Relaxed structures: TaB2

The amount of Sb in TaB2 was varied, by putting it in place of one Ta atom in cells of 72, 48 and 24 atoms. In each cell the atoms and the lattice relaxed.

TaB2 (P6/mmm), relaxed in vdW-DF-cx (VASP):
{"group": "P6/mmm", "cell": {"a": 3.096, "c": 3.304}, "sites": [["B", "2d", "1/3", "2/3", 0.5], ["Ta", "1a", 0, 0, 0]]}

TaB2 (P6/mmm), relaxed in LAK (VASP):
{"group": "P6/mmm", "cell": {"a": 3.1, "c": 3.356}, "sites": [["B", "2d", "1/3", "2/3", 0.5], ["Ta", "1a", 0, 0, 0]]}

TaB2 (P6/mmm), relaxed in optB88-vdW (CP2K):
{"group": "P6/mmm", "cell": {"a": 3.085, "c": 3.347}, "sites": [["B", "2d", "1/3", "2/3", 0.5], ["Ta", "1a", 0, 0, 0]]}

Sb substituting for Ta in TaB2 (P6/mmm), 4.17% Sb, relaxed in r2SCAN (our DFT code):
{"group": "R-3m", "cell": {"a": 10.712, "c": 20.07}, "sites": [["B", "36i", 0.0001, 0.167, 0.2501], ["B", "36i", 0.0002, 0.3329, 0.417], ["B", "36i", 0.0003, 0.1664, 0.5834], ["B", "36i", 0.0005, 0.1685, 0.0857], ["Sb", "3a", 0, 0, 0], ["Ta", "3b", 0, 0, 0.5], ["Ta", "6c", 0, 0, 0.1696], ["Ta", "6c", 0, 0, 0.3327], ["Ta", "9d", 0, 0.5, 0.5], ["Ta", "9e", 0, 0.5, 0], ["Ta", "18h", 0.0019, 0.501, 0.1647], ["Ta", "18h", 0.0036, 0.5018, 0.3342]]}

Sb substituting for Ta in TaB2 (P6/mmm), 4.17% Sb, relaxed in PBEsol (our DFT code):
{"group": "R-3m", "cell": {"a": 10.703, "c": 19.91}, "sites": [["B", "36i", 0.0001, 0.1669, 0.2501], ["B", "36i", 0.0002, 0.1663, 0.5834], ["B", "36i", 0.0004, 0.3341, 0.0837], ["B", "36i", 0.0004, 0.1687, 0.0857], ["Sb", "3a", 0, 0, 0], ["Ta", "3b", 0, 0, 0.5], ["Ta", "6c", 0, 0, 0.1691], ["Ta", "6c", 0, 0, 0.3329], ["Ta", "9d", 0, 0.5, 0.5], ["Ta", "9e", 0, 0.5, 0], ["Ta", "18h", 0.0018, 0.5009, 0.1651], ["Ta", "18h", 0.0032, 0.5016, 0.3339]]}

Sb substituting for Ta in TaB2 (P6/mmm), 4.17% Sb, relaxed in HSE06 (our DFT code):
{"group": "R-3m", "cell": {"a": 10.703, "c": 20.002}, "sites": [["B", "36i", 0.0001, 0.1669, 0.2501], ["B", "36i", 0.0003, 0.1663, 0.5834], ["B", "36i", 0.0003, 0.3329, 0.4171], ["B", "36i", 0.0004, 0.1686, 0.0856], ["Sb", "3a", 0, 0, 0], ["Ta", "3b", 0, 0, 0.5], ["Ta", "6c", 0, 0, 0.1694], ["Ta", "6c", 0, 0, 0.3328], ["Ta", "9d", 0, 0.5, 0.5], ["Ta", "9e", 0, 0.5, 0], ["Ta", "18h", 0.0019, 0.5009, 0.1647], ["Ta", "18h", 0.0035, 0.5017, 0.3341]]}

Sb substituting for Ta in TaB2 (P6/mmm), 6.25% Sb, relaxed in r2SCAN (our DFT code):
{"group": "Fmmm", "cell": {"a": 10.709, "b": 12.38, "c": 13.462}, "sites": [["B", "16n", 0.1664, 0, 0.3751], ["B", "16n", 0.1685, 0, 0.1289], ["B", "32p", 0.0833, 0.1249, 0.3745], ["B", "32p", 0.0839, 0.1261, 0.1279], ["B", "32p", 0.1667, 0.2496, 0.3743], ["Sb", "4a", 0, 0, 0], ["Ta", "4b", 0, 0, 0.5], ["Ta", "8c", 0, 0.25, 0.25], ["Ta", "8h", 0, 0.2455, 0.5], ["Ta", "8i", 0, 0, 0.2546], ["Ta", "16k", 0.25, 0.1271, 0.25], ["Ta", "16o", 0.2466, 0.1266, 0.5]]}

Sb substituting for Ta in TaB2 (P6/mmm), 6.25% Sb, relaxed in PBEsol (our DFT code):
{"group": "Fmmm", "cell": {"a": 10.706, "b": 12.373, "c": 13.342}, "sites": [["B", "16n", 0.1662, 0, 0.3751], ["B", "16n", 0.1688, 0, 0.1289], ["B", "32p", 0.0833, 0.1249, 0.3746], ["B", "32p", 0.0841, 0.1263, 0.1281], ["B", "32p", 0.1667, 0.2495, 0.3744], ["Sb", "4a", 0, 0, 0], ["Ta", "4b", 0, 0, 0.5], ["Ta", "8c", 0, 0.25, 0.25], ["Ta", "8h", 0, 0.2461, 0.5], ["Ta", "8i", 0, 0, 0.2538], ["Ta", "16k", 0.25, 0.127, 0.25], ["Ta", "16o", 0.2471, 0.1263, 0.5]]}

Sb substituting for Ta in TaB2 (P6/mmm), 6.25% Sb, relaxed in HSE06 (our DFT code):
{"group": "Fmmm", "cell": {"a": 10.704, "b": 12.375, "c": 13.405}, "sites": [["B", "16n", 0.1663, 0, 0.3751], ["B", "16n", 0.1687, 0, 0.1288], ["B", "32p", 0.0833, 0.1249, 0.3745], ["B", "32p", 0.084, 0.1262, 0.1278], ["B", "32p", 0.1667, 0.2495, 0.3742], ["Sb", "4a", 0, 0, 0], ["Ta", "4b", 0, 0, 0.5], ["Ta", "8c", 0, 0.25, 0.25], ["Ta", "8h", 0, 0.2456, 0.5], ["Ta", "8i", 0, 0, 0.2545], ["Ta", "16k", 0.25, 0.1273, 0.25], ["Ta", "16o", 0.2468, 0.1266, 0.5]]}

Sb substituting for Ta in TaB2 (P6/mmm), 12.5% Sb, relaxed in r2SCAN (our DFT code):
{"group": "P6/mmm", "cell": {"a": 6.193, "c": 6.853}, "sites": [["B", "4h", "1/3", "2/3", 0.2537], ["B", "12o", 0.1684, 0.3367, 0.2576], ["Sb", "1a", 0, 0, 0], ["Ta", "1b", 0, 0, 0.5], ["Ta", "3f", 0, 0.5, 0], ["Ta", "3g", 0, 0.5, 0.5]]}

Sb substituting for Ta in TaB2 (P6/mmm), 12.5% Sb, relaxed in PBEsol (our DFT code):
{"group": "P6/mmm", "cell": {"a": 6.194, "c": 6.777}, "sites": [["B", "4h", "1/3", "2/3", 0.2531], ["B", "12o", 0.1685, 0.3369, 0.2575], ["Sb", "1a", 0, 0, 0], ["Ta", "1b", 0, 0, 0.5], ["Ta", "3f", 0, 0.5, 0], ["Ta", "3g", 0, 0.5, 0.5]]}

Sb substituting for Ta in TaB2 (P6/mmm), 12.5% Sb, relaxed in vdW-DF-cx (VASP):
{"group": "P6/mmm", "cell": {"a": 6.21, "c": 6.834}, "sites": [["B", "4h", "1/3", "2/3", 0.2533], ["B", "12o", 0.1685, 0.337, 0.2577], ["Sb", "1a", 0, 0, 0], ["Ta", "1b", 0, 0, 0.5], ["Ta", "3f", 0, 0.5, 0], ["Ta", "3g", 0, 0.5, 0.5]]}

Sb substituting for Ta in TaB2 (P6/mmm), 12.5% Sb, relaxed in LAK (VASP):
{"group": "P6/mmm", "cell": {"a": 6.205, "c": 6.958}, "sites": [["B", "4h", "1/3", "2/3", 0.2544], ["B", "12o", 0.1682, 0.3364, 0.2568], ["Sb", "1a", 0, 0, 0], ["Ta", "1b", 0, 0, 0.5], ["Ta", "3f", 0, 0.5, 0], ["Ta", "3g", 0, 0.5, 0.5]]}

Sb substituting for Ta in TaB2 (P6/mmm), 12.5% Sb, relaxed in HSE06 (our DFT code):
{"group": "P6/mmm", "cell": {"a": 6.194, "c": 6.81}, "sites": [["B", "4h", "1/3", "2/3", 0.2536], ["B", "12o", 0.1684, 0.3368, 0.2572], ["Sb", "1a", 0, 0, 0], ["Ta", "1b", 0, 0, 0.5], ["Ta", "3f", 0, 0.5, 0], ["Ta", "3g", 0, 0.5, 0.5]]}

Sb substituting for Ta in TaB2 (P6/mmm), 12.5% Sb, relaxed in optB88-vdW (CP2K):
{"group": "P6/mmm", "cell": {"a": 6.178, "c": 6.991}, "sites": [["B", "4h", "1/3", "2/3", 0.2545], ["B", "12o", 0.169, 0.338, 0.2597], ["Sb", "1a", 0, 0, 0], ["Ta", "1b", 0, 0, 0.5], ["Ta", "3f", 0, 0.5, 0], ["Ta", "3g", 0, 0.5, 0.5]]}
